Computed properties of CaNiMnGe2 (I-4m2)

CaNiMnGe2 was modelled from CaCoMnGe2 (I-4m2) by replacing Co by Ni.

We optimised the atoms and lattice with plane-wave r2SCAN in our DFT code, keeping the symmetry. For comparison we relaxed it with the hybrid HSE06 (our DFT code) and PBEsol (our DFT code).

Computing times, on virtual CPUs of a shared AMD EPYC server
Method | k-points | One run
r2SCAN (our DFT code) | 10×10×10 | 2.1 min on 1 CPU
PBEsol (our DFT code) | 10×10×10 | 71 s on 1 CPU
mBEEF (VASP) | 10×10×10 | not given
LAK (VASP) | 10×10×10 | not given
HSE06 (our DFT code) | 8×8×8 | 79 s on 8 CPUs
RPA@PBEsol (VASP) | n/a | not given
PBEsol+DMFT (w2dynamics) | 12×12×12 | not given
One run is the wall time to compute the 5-atom cell from scratch, at fixed geometry with those k-points, plus any analysis of its bands, orbitals and charges, which differs between methods. The RPA's time for a cell covers about twenty starts of its program, on the primitive cell and several k-meshes, which count as one run. DMFT's k-points and times are for primitive cells, which can have fewer atoms, and one run covers its bands and all the iterations of its loop.

r2SCAN tends to overstate a metal's moments. The formation energy's elemental references include antiferromagnetic fcc Mn. HSE06 tends to make a metal's bands too wide and its moments too large, so a GGA is often nearer to measurement. The density of states is a broadened average over interpolated bands, and can be 20% or more from the value at the Fermi level itself. Bulk CaNiMnGe2 was computed with parallel spins. At its relaxed geometry under PBEsol, the lower of two antiparallel starts ends about 30 meV per magnetic atom higher, and no other order was tried. That test may not hold for r2SCAN, which finds much larger moments.

The crystal is tetragonal, I-4m2 (No. 119), with a = 4.082 Å, c = 10.449 Å. Its sites are Ca 2a (0, 0, 0); Mn 2c (0, 1/2, 1/4); Ni 2d (1/2, 0, 1/4); Ge 4e (0, 0, 0.3766).

At 0 K, r2SCAN finds no imaginary vibration at the zone centre. The RPA's numerical error is about 5 meV per atom in a crystal with a clear gap and 15 in one without (40 in a magnetic metal), or at times three times that, so it doesn't resolve smaller differences. Its formation energies count from magnetic elements whose own energies can be 0.1 to 0.2 eV per atom off. In RPA@PBEsol (VASP), at the r2SCAN geometry and so with some strain energy, this crystal's formation energy from the elements is −0.452 eV/atom.

Property | Method and value
Formation energy (eV/atom) | r2SCAN gives −0.511, HSE06 gives −0.434, PBEsol gives −0.456
Spin moment per atom (μB) | r2SCAN gives 0.69, HSE06 gives 0.82, PBEsol gives 0.46
Volume per atom (Å³) | r2SCAN gives 17.41, HSE06 gives 17.92, PBEsol gives 16.44
Bulk modulus (GPa) | PBEsol gives 83
Density of states at E_F (states/eV per atom) | r2SCAN gives 0.45, HSE06 gives 0.37, PBEsol gives 0.74
Shear modulus (GPa) | PBEsol gives 45

It has no band gap in r2SCAN. It has none in HSE06 either. LDA in the program VASP disagrees on the spin moment per atom, giving 0.17 μB. Dynamical mean-field theory (PBEsol+DMFT in w2dynamics; U = 6 eV and J = 0.76 eV on Mn d; U = 8.5 eV and J = 0.93 eV on Ni d) describes the paramagnet at 600 K. Such results depend on U and J. The paramagnet is a bad metal, in which d electrons of Mn scatter too strongly to form quasiparticles, so it has no mass enhancement. It has unscreened d moments of up to 2.7 μB.